Relaxed structures: Ti2Ta2Nb2C3

Films of Ti2Ta2Nb2C3 with (001) faces were cut to different thicknesses. Each has the bulk's composition, and bare surfaces. Indices refer to the conventional cell of the ordered crystal (C2/m). The in-plane lattice was held at the bulk's, and all atoms relaxed.

The (001) surface of Ti2Ta2Nb2C3 (C2/m), 7.2 Å film, relaxed in PBEsol (VASP):
9
Lattice="3.1187 0 0 -1.5593 5.352 0 0 0 18.4324" pbc="T T F"
Ta 0 4.819 6.749
C 1.559 3.394 6.754
Nb 0 1.923 7.152
Ti 1.559 3.672 8.978
C 0 2.207 9.216
Ti 1.559 0.742 9.454
Nb 0 2.49 11.28
C 1.559 1.02 11.679
Ta 1.559 4.946 11.684

The (001) surface of Ti2Ta2Nb2C3 (C2/m), 14.5 Å film, relaxed in PBEsol (VASP):
18
Lattice="3.1187 0 0 -1.5593 5.352 0 0 0 25.6628" pbc="T T F"
C 1.559 3.398 6.745
Ta 0 4.821 6.76
Nb 0 1.939 7.163
Ti 1.559 3.702 8.959
C 0 2.226 9.228
Ti 1.559 0.794 9.519
Nb 0 2.643 11.299
C 1.559 1.156 11.616
Ta 1.559 5.035 11.925
Ta 1.559 1.585 13.738
C 0 0.112 14.047
Nb 0 3.977 14.364
Ti 0 0.474 16.144
C 0 4.393 16.435
Ti 1.559 2.918 16.704
Nb 0 4.681 18.499
Ta 0 1.799 18.903
C 1.559 3.222 18.918

The (001) surface of Ti2Ta2Nb2C3 (C2/m), 21.7 Å film, relaxed in PBEsol (VASP):
27
Lattice="3.1187 0 0 -1.5593 5.352 0 0 0 32.8933" pbc="T T F"
C 1.559 3.413 6.743
Ta 0 4.836 6.76
Nb 0 1.955 7.166
Ti 1.559 3.717 8.958
C 0 2.242 9.23
Ti 1.559 0.808 9.52
Nb 0 2.657 11.298
C 1.559 1.17 11.618
Ta 1.559 5.048 11.93
Ta 1.559 1.598 13.738
C 0 0.121 14.045
Nb 0 3.987 14.374
Ti 0 0.504 16.13
C 0 4.413 16.447
Ti 1.559 2.97 16.763
Nb 0 4.84 18.52
C 1.559 3.353 18.848
Ta 0 1.877 19.155
Ta 1.559 3.778 20.964
C 0 2.305 21.275
Nb 1.559 0.818 21.595
Ti 0 2.666 23.373
C 1.559 1.233 23.663
Ti 1.559 5.109 23.935
Nb 1.559 1.519 25.727
Ta 0 3.99 26.133
C 0 0.061 26.15
